Relaxed structures: GeSe2

Biaxial strain was applied to a sheet of GeSe2 in its plane. Positive strain is tensile. Only the atoms relaxed in the strained cells.

A sheet of GeSe2, relaxed in r2SCAN (VASP):
3
Lattice="-1.8023 3.1216 0 -1.8023 -3.1216 0 0 0 16.0352" pbc="T T F"
Se -1.802 1.041 6.529
Ge 0 0 8.018
Se -1.802 -1.041 9.506

A sheet of GeSe2, relaxed in revTPSS (VASP):
3
Lattice="-1.7917 3.1034 0 -1.7917 -3.1034 0 0 0 16.0352" pbc="T T F"
Se -1.792 1.034 6.51
Ge 0 0 8.018
Se -1.792 -1.034 9.525

A sheet of GeSe2, +0.8% biaxial strain in its plane, relaxed in r2SCAN (VASP):
3
Lattice="-1.8167 3.1467 0 -1.8167 -3.1467 0 0 0 16.0352" pbc="T T F"
Se -1.817 1.049 6.536
Ge 0 0 8.018
Se -1.817 -1.049 9.5

A sheet of GeSe2, +0.8% biaxial strain in its plane, relaxed in PBE (GPAW):
3
Lattice="-1.8243 3.1598 0 -1.8243 -3.1598 0 0 0 16.0352" pbc="T T F"
Se -1.824 1.053 6.511
Ge 0 0 8.018
Se -1.824 -1.053 9.524

A sheet of GeSe2, +0.8% biaxial strain in its plane, relaxed in revTPSS (VASP):
3
Lattice="-1.804 3.1246 0 -1.804 -3.1246 0 0 0 16.0352" pbc="T T F"
Se -1.804 1.042 6.517
Ge 0 0 8.018
Se -1.804 -1.042 9.518

A sheet of GeSe2, +1.6% biaxial strain in its plane, relaxed in r2SCAN (VASP):
3
Lattice="-1.8312 3.1717 0 -1.8312 -3.1717 0 0 0 16.0352" pbc="T T F"
Se -1.831 1.057 6.542
Ge 0 0 8.018
Se -1.831 -1.057 9.493

A sheet of GeSe2, +1.6% biaxial strain in its plane, relaxed in PBE (GPAW):
3
Lattice="-1.8388 3.1848 0 -1.8388 -3.1848 0 0 0 16.0352" pbc="T T F"
Se -1.839 1.062 6.518
Ge 0 0 8.018
Se -1.839 -1.062 9.517

A sheet of GeSe2, +1.6% biaxial strain in its plane, relaxed in revTPSS (VASP):
3
Lattice="-1.8183 3.1494 0 -1.8183 -3.1494 0 0 0 16.0352" pbc="T T F"
Se -1.818 1.05 6.524
Ge 0 0 8.018
Se -1.818 -1.05 9.511

A sheet of GeSe2, +3.2% biaxial strain in its plane, relaxed in r2SCAN (VASP):
3
Lattice="-1.86 3.2216 0 -1.86 -3.2216 0 0 0 16.0352" pbc="T T F"
Se -1.86 1.074 6.556
Ge 0 0 8.018
Se -1.86 -1.074 9.479

A sheet of GeSe2, +3.2% biaxial strain in its plane, relaxed in PBE (GPAW):
3
Lattice="-1.8677 3.235 0 -1.8677 -3.235 0 0 0 16.0352" pbc="T T F"
Se -1.868 1.078 6.532
Ge 0 0 8.018
Se -1.868 -1.078 9.503

A sheet of GeSe2, +3.2% biaxial strain in its plane, relaxed in revTPSS (VASP):
3
Lattice="-1.8469 3.199 0 -1.8469 -3.199 0 0 0 16.0352" pbc="T T F"
Se -1.847 1.066 6.539
Ge 0 0 8.018
Se -1.847 -1.066 9.496
